Magnetic moments of Tb2FeB2 (Cmc21)

The starting structure is that of Eu2ZnP2 (Cmc21), with Eu replaced by Tb, Zn replaced by Fe, and P replaced by B.

VASP relaxed the atoms and the lattice in PBE, with PBE PAW potentials (B, Fe_pv, Tb_3), a 520 eV cutoff, Gaussian smearing of 0.1 eV and 7×4×7 k-points along the computed cell's own vectors. The spins are collinear and spin–orbit coupling is left out, so no moment has an orbital part. An atom's moment is the part within a sphere round it, so the atoms' moments needn't add up to the cell's.

Computing times, on virtual CPUs of a shared server
Method | k-points | Work | Runs | Total CPU time
PBE (VASP) | 7×4×7 | 1 cell of 10 atoms, relaxed | 9 | 4.5 h
A total includes any relaxation, mostly from another method's geometry, and further runs for band edges, spin states, other properties or references, whose cells and meshes can differ.

A machine-learned potential finds that the relaxed structure, once disturbed, distorts and gains about 22 meV per atom or more. The 4f electrons of Tb are frozen in the core, as in Tb³⁺, so no computed moment includes theirs. By Hund's rules the free ion has 9 μB, from spin and orbit together, and a crystal's field can lower that. The PBE formation energy is against the pure elements, each relaxed by the same method, and has no fitted corrections. In a test on known compounds, such values lay typically 0.05 eV per atom from measured enthalpies, and over 0.18 in one case of ten. It doesn't show whether the crystal is stable against other compounds.

Property | Method and value
Net spin moment of the 10-atom cell, without the 4f electrons of Tb | PBE gives 0.00 μB
Formation energy | PBE gives −0.129 eV/atom
Volume | PBE gives 16.41 Å³ per atom

In PBE the state given has no atom with a moment of 0.1 μB or more, and no gap or one of under 0.1 eV. Its spins started with sizes of 3 μB on Fe. The crystal was first relaxed from a start with parallel spins, and two other patterns of signs were then tried at that geometry. Both ended with much the same moments as the first. An order that wasn't tried may lie lower. The relaxation kept the symmetry of the atoms and their starting spins. Any distortions of under 0.02 Å were then averaged out.

The crystal is orthorhombic (Cmc21). Its 10-atom cell in JSON:
{"lattice_angstrom": [[3.5288, 0.0, 0.0], [0.0, 0.0, 6.8284], [1.7644, -6.8098, 0.0]], "species": ["B", "B", "B", "B", "Fe", "Fe", "Tb", "Tb", "Tb", "Tb"], "fractional": [[0.0596, 0.9801, 0.8809], [0.9404, 0.4801, 0.1191], [0.3514, 0.1045, 0.2972], [0.6486, 0.6045, 0.7028], [0.0918, 0.6596, 0.8164], [0.9082, 0.1596, 0.1836], [0.2845, 0.4508, 0.4311], [0.7155, 0.9508, 0.5689], [0.4548, 0.7916, 0.0904], [0.5452, 0.2916, 0.9096]]}

Spin moments in μB, without the 4f electrons of Tb, in the same order of atoms:
PBE: 0.00 0.00 0.00 0.00 0.00 0.00 0.00 0.00 0.00 0.00